CdGeAsSb (R3m)

The starting structure is that of InAs (F-43m), with In replaced by equal parts of Cd and Ge and half of the As replaced by Sb in one ordered arrangement.

The geometry is from PBEsol (420 eV cutoff) under symmetry constraints. Values from the machine-learned potential PET-OMat-S and r2SCAN follow a separate relaxation.

Computing times, on virtual CPUs of a shared Intel Xeon (Granite Rapids) server
Method | k-points | One run
PBEsol | 10×10×10 | 2.5 min on 1 CPU
r2SCAN | 10×10×10 | 1.8 min on 1 CPU
PET-OMat-S | n/a | under 1 s on 1 CPU
One run is the wall time to compute the 4-atom cell from scratch, at fixed geometry with those k-points, plus any analysis of its bands, orbitals and charges, which differs between methods.

A machine-learned potential finds that this structure, once disturbed, distorts and gains at least 30 meV per atom. The density of states is a broadened average over interpolated bands, and can be 20% or more from the value at the Fermi level itself. The Fermi velocity is from interpolated bands, which at times puts it 10 to 20% too low.

Formation energy (eV/atom): PBEsol gives 0.166, PET-OMat-S gives 0.111, r2SCAN gives 0.113
Volume per atom (Å³): PBEsol gives 28.51, PET-OMat-S gives 30.17, r2SCAN gives 29.09
Density of states at E_F (states/eV per atom): PBEsol gives 0.42, r2SCAN gives 0.38
Mean Fermi velocity (10⁵ m/s): PBEsol gives 4.3, r2SCAN gives 4.4

It has no band gap in PBEsol.

At 0 K, PET-OMat-S finds almost no stiffness against one strain. In PBEsol it is unstable against its elements.

{"space_group": "R3m (No. 160, hexagonal axes)", "abc_angstrom": [4.279, 4.279, 21.576], "angles": [90, 90, 120], "sites": [["Ge", "3a", 0, 0, 0.6269], ["As", "3a", 0, 0, 0.9981], ["Cd", "3a", 0, 0, 0.1191], ["Sb", "3a", 0, 0, 0.5059]]}